Crystal record: Pt5ZnSi (P4/mmm)

This crystal was built from Pt5InSi (P4/mmm) by replacing In by Zn.

How was it computed?
LDA: plane-wave DFT (VASP), gave the structure
MACE-MPA-0: machine-learned potential, relaxed for itself

Computing times, on virtual CPUs of a shared server
Method | k-points | One run
LDA (VASP) | 9×9×5 | 57 s on 1 CPU
MACE-MPA-0 | n/a | under 1 s on 1 CPU
One run is the wall time to compute the 7-atom cell from scratch, at fixed geometry with those k-points, plus any analysis of its bands, orbitals and charges, which differs between methods.

The density of states is a broadened average over interpolated bands, and can be 20% or more from the value at the Fermi level itself.

Where are the atoms?
data_Pt5ZnSi
_symmetry_space_group_name_H-M 'P4/mmm'
_symmetry_Int_Tables_number 123
_cell_length_a 3.868
_cell_length_b 3.868
_cell_length_c 6.901
_cell_angle_alpha 90
_cell_angle_beta 90
_cell_angle_gamma 90
loop_
_atom_site_label
_atom_site_fract_x
_atom_site_fract_y
_atom_site_fract_z
Si1 0 0 0.5
Zn1 0.5 0.5 0
Pt1 0 0.5 0.2876
Pt2 0 0 0

What does the calculation predict?
Property | LDA | MACE-MPA-0
Formation energy (eV/atom) | −0.475 | −0.510
Volume per atom (Å³) | 14.75 | 15.41
Bulk modulus (GPa) | n/a | 194
Density of states at E_F (states/eV per atom) | 0.62 | n/a
Highest phonon at Γ (cm⁻¹) | 393 | 349

It has no band gap in LDA, and the states at the Fermi level are mainly Pt d.

What is known of its stability?
At 0 K, LDA finds no imaginary vibration at the zone centre.